Crystal record: In3Ga2N2Sb3 (C2)

In3Ga2N2Sb3 was modelled from In3Ga2P2Sb3 (C2; itself made from InSb by substitution) by replacing P by N.

r2SCAN: meta-GGA DFT (VASP), gave the structure
PBEsol: plane-wave DFT (VASP), relaxed for itself
PET-MAD-S 1.6: machine-learned potential, relaxed for itself

Computing times, on virtual CPUs of a shared Intel Xeon server
Method | k-points | One run
r2SCAN (VASP) | 5×5×4 | 4 min on 4 CPUs
PBEsol (VASP) | 5×5×4 | 4.3 min on 2 CPUs
TASK (VASP) | 5×5×4 | 36 min on 2 CPUs
HSE06 (VASP) | 3×3×2 | 3.2 min on 16 CPUs
PET-MAD-S 1.6 | n/a | under 1 s on 1 CPU
One run is the wall time to compute the 10-atom cell from scratch, at fixed geometry with those k-points, plus any analysis of its bands, orbitals and charges, which differs between methods.

data_In3Ga2N2Sb3
_symmetry_space_group_name_H-M 'C2'
_symmetry_Int_Tables_number 5
_cell_length_a 12.661
_cell_length_b 5.779
_cell_length_c 8.881
_cell_angle_alpha 90
_cell_angle_beta 133.84
_cell_angle_gamma 90
loop_
_atom_site_label
_atom_site_fract_x
_atom_site_fract_y
_atom_site_fract_z
N1 0.1992 0.3663 0.5935
Ga1 0.2199 0.0361 0.1559
In1 0.1443 0.6119 0.3531
In2 0 0.2033 0.5
Sb1 0.395 0.3505 0.2031
Sb2 0 0.3171 0

In has 2 N at 2.24 and 2 Sb at 2.79 to 2.85 Å; Ga has 1 N at 1.95 and 3 Sb at 2.64 to 2.67 Å.

Formation energy (eV/atom): r2SCAN gives −0.081, PBEsol gives 0.008, PET-MAD-S 1.6 gives −0.066
Volume per atom (Å³): r2SCAN gives 23.43, PBEsol gives 23.09, PET-MAD-S 1.6 gives 23.34
Bulk modulus (GPa): PET-MAD-S 1.6 gives 68

It has no band gap in r2SCAN.

At 0 K, PET-MAD-S 1.6 finds no imaginary vibration in a supercell of 40 atoms.